Computed properties of Cs2SnCl6 (P-3m1)

The starting structure is a calculated one from the Alexandria database (agm002262511).

The geometry is from HSE06 (our DFT code, 420 eV cutoff) under symmetry constraints. Values from r2SCAN (our DFT code), r2SCAN+SOC (our DFT code) and the machine-learned potential PET-MAD-S 1.6+D3(BJ) follow a separate relaxation.

Computing times, on virtual CPUs of a shared AMD EPYC server
Method | k-points | One run
HSE06 (our DFT code) | 4×4×4 | 62 s on 2 CPUs
HSE06 (VASP) | 3×3×3 | not given
r2SCAN (our DFT code) | 4×4×4 | 35 s on 1 CPU
r2SCAN+SOC (our DFT code) | 4×4×4 | 59 s on 1 CPU
HISS (our DFT code) | 2×2×2 | 66 s on 1 CPU
PET-MAD-S 1.6+D3(BJ) | n/a | under 1 s on 1 CPU
One run is the wall time to compute the 9-atom cell from scratch, at fixed geometry with those k-points, plus any analysis of its bands, orbitals and charges, which differs between methods. Semilocal runs correct the energies, forces and stresses of HSE06 (VASP) for a coarse k-mesh, and a single run's time leaves them out.

{"space_group": "P-3m1 (No. 164)", "abc_angstrom": [7.382, 7.382, 6.375], "angles": [90, 90, 120], "sites": [["Cl", "6i", 0.3157, 0.1578, 0.2175], ["Sn", "1a", 0, 0, 0], ["Cs", "2d", 0.3333, 0.6667, 0.2481]]}

Sn has 6 Cl at 2.45 Å.

Property | Method and value
Band gap (eV) | HSE06 gives 4.14, r2SCAN gives 3.17, r2SCAN+SOC gives 3.16
Formation energy (eV/atom) | HSE06 gives −1.617, r2SCAN gives −1.779, r2SCAN+SOC gives −1.777, PET-MAD-S 1.6+D3(BJ) gives −1.848
Volume per atom (Å³) | HSE06 gives 33.43, r2SCAN gives 31.47, r2SCAN+SOC gives 31.47, PET-MAD-S 1.6+D3(BJ) gives 30.35
Bulk modulus (GPa) | PET-MAD-S 1.6+D3(BJ) gives 15
Harmonic-mean electron mass (m_e) | r2SCAN gives 0.791, r2SCAN+SOC gives 0.791
Shear modulus (GPa) | PET-MAD-S 1.6+D3(BJ) gives 7
Debye temperature from elasticity (K) | PET-MAD-S 1.6+D3(BJ) gives 148

In HSE06 the gap is nearly direct; the conduction edge is mainly Sn s and Cl p.

A sample of this composition has been made, with a cell that fits Fm-3m (quoted by Dalpian et al., 2017).

At 0 K, PBEsol in our DFT code finds no imaginary vibration at the zone centre.